Relaxed structures: NaZnSb

The outermost plane of Na on both faces of a (100) film of NaZnSb was replaced by Li, K or In. The film has 15 atoms in its cell. They relaxed, at the in-plane lattice that an earlier step gave it.

A (100) film of NaZnSb, about 11 Å thick, relaxed in PBEsol (VASP):
15
Lattice="4.3816 0 0 0 7.3808 0 0 0 21.7984" pbc="T T F"
Sb 2.191 1.51 6.287
Na 2.191 4.787 6.529
Zn 0 0.211 6.783
Zn 2.191 0.054 8.645
Na 0 2.547 8.687
Sb 0 5.68 8.688
Sb 2.191 1.598 10.899
Na 2.191 4.846 10.899
Zn 0 7.378 10.899
Na 0 2.547 13.111
Sb 0 5.68 13.11
Zn 2.191 0.054 13.154
Zn 0 0.211 15.016
Na 2.191 4.787 15.269
Sb 2.191 1.51 15.511

A (100) film of NaZnSb, about 11 Å thick, with Li for the outermost Na, relaxed in PBEsol (VASP):
15
Lattice="4.3816 0 0 0 7.3808 0 0 0 22.2122" pbc="T T F"
Sb 2.191 1.705 6.588
Zn 0 0.359 6.999
Li 2.191 4.553 7.322
Zn 2.191 0.071 8.777
Sb 0 5.67 8.801
Na 0 2.543 9.006
Sb 2.191 1.486 11.106
Na 2.191 4.853 11.106
Zn 0 7.255 11.106
Na 0 2.543 13.207
Zn 2.191 0.071 13.435
Sb 0 5.67 13.411
Li 2.191 4.553 14.89
Zn 0 0.359 15.213
Sb 2.191 1.705 15.624

A (100) film of NaZnSb, about 11 Å thick, with K for the outermost Na, relaxed in PBEsol (VASP):
15
Lattice="4.3816 0 0 0 7.3808 0 0 0 22.2122" pbc="T T F"
K 2.191 4.961 6.243
Sb 2.191 1.424 6.453
Zn 0 0.182 7.036
Zn 2.191 0.009 8.892
Na 0 2.547 8.882
Sb 0 5.666 8.92
Sb 2.191 1.612 11.106
Na 2.191 4.832 11.106
Zn 0 7.375 11.106
Zn 2.191 0.009 13.321
Na 0 2.547 13.33
Sb 0 5.666 13.292
Zn 0 0.182 15.176
Sb 2.191 1.424 15.759
K 2.191 4.961 15.97

A (100) film of NaZnSb, about 11 Å thick, with In for the outermost Na, relaxed in PBEsol (VASP):
15
Lattice="4.3816 0 0 0 7.3808 0 0 0 22.2122" pbc="T T F"
In 2.191 5.266 6.396
Sb 2.191 1.386 6.47
Zn 0 7.345 6.847
Na 0 2.523 8.706
Zn 2.191 0.084 8.866
Sb 0 5.624 8.939
Sb 2.191 1.601 11.106
Na 2.191 4.767 11.106
Zn 0 7.337 11.106
Zn 2.191 0.084 13.346
Sb 0 5.624 13.273
Na 0 2.523 13.507
Zn 0 7.345 15.365
Sb 2.191 1.386 15.742
In 2.191 5.266 15.817
